Relaxed structures: IrPdSi2

Films of IrPdSi2 with (010) faces were cut to different thicknesses. Each has the bulk's composition, and bare surfaces. Indices refer to the conventional cell of the ordered crystal (Pmc21). The in-plane lattice was held at the bulk's, and all atoms relaxed.

IrPdSi2 (Pmc21), relaxed in r2SCAN+SOC:
{"group": "Pmc2_1", "cell": {"a": 3.488, "b": 6.095, "c": 5.458}, "sites": [["Ir", "2a", 0, 0.0511, 0.9982], ["Pd", "2b", 0.5, 0.4472, 0.9987], ["Si", "2a", 0, 0.3171, 0.6744], ["Si", "2b", 0.5, 0.1642, 0.3157]]}

The (010) surface of IrPdSi2 (Pmc21), 6.1 Å film, relaxed in r2SCAN:
8
Lattice="5.4627 0 0 0 3.484 0 0 0 18.4036" pbc="T T F"
Pd 2.528 1.742 6.734
Si 1.013 0 7.26
Si 4.519 1.742 8.129
Ir 2.794 0 8.934
Ir 0.062 0 9.47
Si 1.787 1.742 10.275
Si 3.745 0 11.143
Pd 5.26 1.742 11.67

The (010) surface of IrPdSi2 (Pmc21), 6.1 Å film, relaxed in PBEsol:
8
Lattice="5.4388 0 0 0 3.4759 0 0 0 18.4036" pbc="T T F"
Pd 2.511 1.738 6.75
Si 0.999 0 7.262
Si 4.498 1.738 8.133
Ir 2.798 0 8.919
Ir 0.078 0 9.485
Si 1.779 1.738 10.27
Si 3.718 0 11.141
Pd 5.231 1.738 11.654

The (010) surface of IrPdSi2 (Pmc21), 6.1 Å film, relaxed in r2SCAN+SOC:
8
Lattice="5.4582 0 0 0 3.4881 0 0 0 18.4036" pbc="T T F"
Pd 2.525 1.744 6.736
Si 1.011 0 7.26
Si 4.516 1.744 8.128
Ir 2.793 0 8.932
Ir 0.064 0 9.472
Si 1.787 1.744 10.276
Si 3.74 0 11.143
Pd 5.254 1.744 11.668

The (010) surface of IrPdSi2 (Pmc21), 12.1 Å film, relaxed in r2SCAN+SOC:
16
Lattice="5.4582 0 0 0 3.4881 0 0 0 24.4671" pbc="T T F"
Pd 2.478 1.744 6.708
Si 0.964 0 7.253
Si 4.478 1.744 8.135
Ir 2.759 0 8.899
Ir 0.039 0 9.493
Si 1.766 1.744 10.211
Si 3.723 0 11.124
Pd 0.025 1.744 11.899
Pd 2.754 1.744 12.568
Si 0.994 0 13.343
Si 4.495 1.744 14.256
Ir 2.769 0 14.974
Ir 0.03 0 15.568
Si 1.749 1.744 16.332
Si 3.693 0 17.215
Pd 5.207 1.744 17.76

The (010) surface of IrPdSi2 (Pmc21), 18.2 Å film, relaxed in r2SCAN:
24
Lattice="5.4627 0 0 0 3.484 0 0 0 30.5306" pbc="T T F"
Pd 2.464 1.742 6.681
Si 0.951 0 7.231
Si 4.464 1.742 8.124
Ir 2.747 0 8.877
Ir 0.029 0 9.471
Si 1.759 1.742 10.199
Si 3.72 0 11.105
Pd 0.017 1.742 11.886
Pd 2.751 1.742 12.537
Si 0.977 0 13.333
Si 4.478 1.742 14.271
Ir 2.742 0 14.953
Ir 0.011 0 15.578
Si 1.747 1.742 16.26
Si 3.708 0 17.197
Pd 0.019 1.742 17.994
Pd 2.749 1.742 18.645
Si 0.988 0 19.426
Si 4.49 1.742 20.331
Ir 2.76 0 21.06
Ir 0.015 0 21.654
Si 1.733 1.742 22.407
Si 3.683 0 23.299
Pd 5.196 1.742 23.849

The (010) surface of IrPdSi2 (Pmc21), 18.2 Å film, relaxed in PBEsol:
24
Lattice="5.4388 0 0 0 3.4759 0 0 0 30.5306" pbc="T T F"
Pd 2.451 1.738 6.735
Si 0.942 0 7.271
Si 4.448 1.738 8.159
Ir 2.75 0 8.904
Ir 0.044 0 9.518
Si 1.75 1.738 10.228
Si 3.703 0 11.144
Pd 0.001 1.738 11.896
Pd 2.722 1.738 12.564
Si 0.971 0 13.33
Si 4.457 1.738 14.276
Ir 2.743 0 14.945
Ir 0.023 0 15.586
Si 1.738 1.738 16.254
Si 3.69 0 17.2
Pd 0.003 1.738 17.967
Pd 2.72 1.738 18.635
Si 0.983 0 19.387
Si 4.469 1.738 20.303
Ir 2.763 0 21.013
Ir 0.031 0 21.626
Si 1.728 1.738 22.372
Si 3.661 0 23.26
Pd 5.171 1.738 23.796

The (010) surface of IrPdSi2 (Pmc21), 18.2 Å film, relaxed in r2SCAN+SOC:
24
Lattice="5.4582 0 0 0 3.4881 0 0 0 30.5306" pbc="T T F"
Pd 2.464 1.744 6.691
Si 0.952 0 7.236
Si 4.462 1.744 8.126
Ir 2.746 0 8.883
Ir 0.029 0 9.475
Si 1.757 1.744 10.202
Si 3.716 0 11.11
Pd 0.015 1.744 11.888
Pd 2.747 1.744 12.541
Si 0.974 0 13.333
Si 4.474 1.744 14.272
Ir 2.741 0 14.952
Ir 0.012 0 15.579
Si 1.745 1.744 16.259
Si 3.703 0 17.197
Pd 0.018 1.744 17.989
Pd 2.744 1.744 18.643
Si 0.987 0 19.42
Si 4.486 1.744 20.328
Ir 2.758 0 21.055
Ir 0.017 0 21.648
Si 1.733 1.744 22.404
Si 3.681 0 23.295
Pd 5.193 1.744 23.84
